Monoclinic Na3LiCl2I2 from first principles

Na3LiCl2I2 was modelled from Li2ClI (I-42d) by replacing 75% of the Li by Na in an ordered pattern.

How was it computed?
The geometry is from r2SCAN (our DFT code, 500 eV cutoff) under symmetry constraints. Single-point runs followed with the hybrid HSE06 (VASP). Values from PBEsol (our DFT code) follow a separate relaxation.

Computing times, on virtual CPUs of a shared AMD EPYC server
Method | k-points | One run
r2SCAN (our DFT code) | 6×6×6 | 2.4 min on 1 CPU
PBEsol (our DFT code) | 6×6×6 | 90 s on 1 CPU
r2SCAN+D3(BJ) (our DFT code) | 6×6×6 | 1.8 min on 2 CPUs
HSE06 (VASP) | 4×4×4 | not given
HSE06+BSE (VASP) | 5×5×5 | not given
One run is the wall time to compute the 8-atom cell from scratch, at fixed geometry with those k-points, plus any analysis of its bands, orbitals and charges, which differs between methods. The time of a method with +BSE in its name includes its semilocal bands and screening, but not the run whose gap it borrows.

Spin-orbit coupling is left out of the properties listed below, though the crystal holds I. The formation energy's elemental references include the I2 molecule.

What does the calculation predict?
Property | Method and value
Band gap (eV) | r2SCAN gives 4.37, HSE06 gives 4.80, PBEsol gives 3.71
Formation energy (eV/atom) | r2SCAN gives −1.753, PBEsol gives −1.559
Volume per atom (Å³) | r2SCAN gives 33.17, PBEsol gives 32.68
Mean static permittivity | r2SCAN gives 4.3, PBEsol gives 4.7
Bulk modulus (GPa) | PBEsol gives 15
Harmonic-mean electron mass (m_e) | r2SCAN gives 0.401, PBEsol gives 0.385

In r2SCAN the gap is nearly direct; the valence edge is mainly I p; the conduction edge is mainly Na s. Local-orbital PBEsol in the program CP2K has no result, as it failed a test of convergence. Excitons were added by the Bethe-Salpeter equation (HSE06+BSE, in VASP), on PBEsol bands moved rigidly to the gap of HSE06. In tests, such excitons' binding energies lay up to 35% above those of published calculations. The ions are held still. In a polar crystal their screening weakens the real binding, at times severalfold if it is well under 1 eV. The equation's k-mesh and limited bands can put its refractive index 5% off, or 10% near the absorption edge. HSE06's gap is often 1 to 3 eV too narrow in a wide-gap crystal, and about 1 eV in a thin film, which puts the excitons too low by as much, and an index up to 15% too high. In HSE06+BSE, the lowest direct exciton's binding energy is 0.83 eV, the lowest bright exciton's energy is 4.00 eV and the mean refractive index at 589 nm is 1.82. The binding energy counts from the smallest direct gap, and that exciton is bright.

What is known of its stability?
At 0 K, r2SCAN finds no imaginary vibration at the zone centre.

Where are the atoms?
{"space_group": "C2 (No. 5)", "abc_angstrom": [13.737, 6.544, 6.473], "angles": [90, 114.2, 90], "sites": [["Na", "2a", 0, 0.5726, 0], ["Na", "4c", 0.2469, 0.1102, 0.2988], ["Li", "2b", 0, 0.1739, 0.5], ["Cl", "4c", 0.1148, 0.3652, 0.3842], ["I", "4c", 0.3805, 0.4014, 0.1525]]}